Relaxed structures: Au2Ag3

The crystal structure of Au2Ag3 was changed from R-3m to I4/mmm or P2/m. The composition was held, and the atoms and the lattice relaxed within each structure's symmetry.

Au2Ag3 (R-3m), relaxed in MS-PBEl (VASP):
{"group": "R-3m", "cell": {"a": 2.874, "c": 35.718}, "sites": [["Ag", "3a", 0, 0, 0], ["Ag", "6c", 0, 0, 0.1997], ["Au", "6c", 0, 0, 0.4]]}

Au2Ag3 (I4/mmm), relaxed in PBEsol (VASP):
{"group": "I4/mmm", "cell": {"a": 2.861, "c": 20.43}, "sites": [["Ag", "2a", 0, 0, 0], ["Ag", "4e", 0, 0, 0.2004], ["Au", "4e", 0, 0, 0.3998]]}

Au2Ag3 (I4/mmm), relaxed in MS-PBEl (VASP):
{"group": "I4/mmm", "cell": {"a": 2.868, "c": 20.698}, "sites": [["Ag", "2a", 0, 0, 0], ["Ag", "4e", 0, 0, 0.2001], ["Au", "4e", 0, 0, 0.4]]}

Au2Ag3 (I4/mmm), relaxed in LDA (SIESTA):
{"group": "I4/mmm", "cell": {"a": 2.849, "c": 20.178}, "sites": [["Ag", "2a", 0, 0, 0], ["Ag", "4e", 0, 0, 0.2007], ["Au", "4e", 0, 0, 0.3997]]}

Au2Ag3 (P2/m), relaxed in PBEsol (VASP):
{"group": "P2/m", "cell": {"a": 7.017, "b": 2.879, "c": 8.612, "beta": 105.73}, "sites": [["Ag", "2m", 0.3989, 0, 0.1988], ["Ag", "2n", 0.0975, 0.5, 0.2993], ["Ag", "2n", 0.3011, 0.5, 0.9008], ["Au", "1a", 0, 0, 0], ["Au", "1h", 0.5, 0.5, 0.5], ["Au", "2m", 0.2018, 0, 0.5999]]}

Au2Ag3 (P2/m), relaxed in MS-PBEl (VASP):
{"group": "P2/m", "cell": {"a": 7.061, "b": 2.892, "c": 8.687, "beta": 105.76}, "sites": [["Ag", "2m", 0.3983, 0, 0.1995], ["Ag", "2n", 0.0955, 0.5, 0.2995], ["Ag", "2n", 0.3009, 0.5, 0.9003], ["Au", "1a", 0, 0, 0], ["Au", "1h", 0.5, 0.5, 0.5], ["Au", "2m", 0.2032, 0, 0.5986]]}

Au2Ag3 (P2/m), relaxed in LDA (SIESTA):
{"group": "P2/m", "cell": {"a": 6.975, "b": 2.856, "c": 8.541, "beta": 105.71}, "sites": [["Ag", "2m", 0.3996, 0, 0.1986], ["Ag", "2n", 0.0988, 0.5, 0.2992], ["Ag", "2n", 0.3014, 0.5, 0.9014], ["Au", "1a", 0, 0, 0], ["Au", "1h", 0.5, 0.5, 0.5], ["Au", "2m", 0.2008, 0, 0.6009]]}
